Relaxed structures from a DFT study of SnO2 (P42/mnm) with Zr on 4.17% of the Sn sites (1.1×10²¹ cm⁻³); periodic array of neutral dopants, at the undoped r2SCAN lattice

They can include metastable forms, forms that only their symmetry keeps from distorting, and reference structures, such as a clean host or a free molecule. Many lattices were held, and may come from another functional.

A doped cell (48 O, 23 Sn and 1 Zr atoms), relaxed in r2SCAN on the undoped crystal's lattice:
72
Lattice="0 9.5187 0 -9.5187 0 0 4.7593 4.7593 9.6027" pbc="T T T"
O -5.681 0.923 1.599
O -0.931 0.929 1.625
Sn -7.126 2.389 1.599
Sn -2.381 2.381 1.605
O -8.591 3.834 1.599
O -3.832 3.833 1.599
O -5.683 5.682 1.6
O -0.924 5.68 1.599
Sn -7.134 7.134 1.606
Sn -2.389 7.126 1.6
O -8.584 8.585 1.625
O -3.833 8.592 1.599
O -6.21 3.304 3.202
O -1.457 3.309 3.203
Sn -4.757 4.757 3.197
Sn 0.002 4.758 3.201
O -3.305 6.211 3.202
O 1.46 6.206 3.204
O -6.205 8.058 3.204
O -1.454 8.06 3.196
Sn -4.757 9.518 3.201
Sn 0.002 9.517 3.214
O -3.31 10.977 3.203
O 1.458 10.974 3.196
Sn -2.378 2.378 4.8
O -3.832 3.833 4.793
O 0.928 3.833 4.8
O -5.683 5.682 4.793
O -0.925 5.682 4.8
Sn -7.137 7.137 4.8
Sn -2.378 7.137 4.8
O -3.832 8.592 4.8
O 0.928 8.592 4.807
O -5.683 10.442 4.801
O -0.924 10.442 4.806
Sn -7.137 11.897 4.8
O -6.214 3.3 6.404
O -1.446 3.299 6.396
Sn -4.758 4.758 6.385
Sn 0.002 4.757 6.4
O -3.302 6.216 6.404
O 1.449 6.217 6.397
O -6.217 8.07 6.396
O -1.451 8.064 6.398
Sn -4.757 9.517 6.4
Sn 0.002 9.517 6.403
O -3.299 10.966 6.397
O 1.454 10.971 6.398
O -0.921 5.683 8.002
O 3.829 5.69 7.975
Sn -2.366 7.148 8
Sn 2.379 7.14 7.994
O -3.831 8.594 8.002
O 0.927 8.593 8
O -0.923 10.442 8
O 3.835 10.44 8.002
Sn -2.375 11.894 7.994
Sn 2.37 11.885 8
O -3.824 13.345 7.974
O 0.926 13.351 8.002
O -3.282 6.233 9.601
O 1.465 6.208 9.601
O -1.441 8.073 9.601
O 3.312 8.053 9.601
Sn -4.757 9.517 9.601
Sn 0.002 9.517 9.601
O -3.308 10.981 9.601
O 1.445 10.962 9.602
O -1.461 12.826 9.602
O 3.287 12.8 9.601
Zr -4.757 14.276 9.601
Sn 0.002 14.276 9.602
